Relaxed structures: Ti3Se4

A uniaxial stress strained Ti3Se4 along [001]. Positive strain is tensile. The atoms and the rest of the lattice relaxed, so that the only stress is the imposed one.

Ti3Se4 (C2/m), -0.75% uniaxial strain along [001], spin-polarized, relaxed in PBEsol (VASP):
{"group": "C2/m", "cell": {"a": 13.433, "b": 3.472, "c": 6.334, "beta": 117.39}, "sites": [["Se", "4i", 0.1096, 0, 0.4491], ["Se", "4i", 0.1327, 0.5, 0.9602], ["Ti", "2a", 0, 0, 0], ["Ti", "4i", 0.2488, 0.5, 0.707]]}

Ti3Se4 (C2/m), +0.75% uniaxial strain along [001], spin-polarized, relaxed in PBEsol (VASP):
{"group": "C2/m", "cell": {"a": 13.346, "b": 3.468, "c": 6.43, "beta": 118.03}, "sites": [["Se", "4i", 0.1079, 0, 0.446], ["Se", "4i", 0.134, 0.5, 0.961], ["Ti", "2a", 0, 0, 0], ["Ti", "4i", 0.2487, 0.5, 0.7042]]}

Ti3Se4 (C2/m), +1.5% uniaxial strain along [001], spin-polarized, relaxed in PBEsol (VASP):
{"group": "C2/m", "cell": {"a": 13.323, "b": 3.466, "c": 6.478, "beta": 118.29}, "sites": [["Se", "4i", 0.1075, 0, 0.4446], ["Se", "4i", 0.1345, 0.5, 0.9617], ["Ti", "2a", 0, 0, 0], ["Ti", "4i", 0.2486, 0.5, 0.7032]]}

Ti3Se4 (C2/m), +1.5% uniaxial strain along [001], other dimensions held, spin-polarized, relaxed in PBEsol (VASP):
{"group": "C2/m", "cell": {"a": 13.424, "b": 3.47, "c": 6.478, "beta": 118.09}, "sites": [["Se", "4i", 0.1085, 0, 0.4449], ["Se", "4i", 0.1343, 0.5, 0.9624], ["Ti", "2a", 0, 0, 0], ["Ti", "4i", 0.2487, 0.5, 0.7037]]}
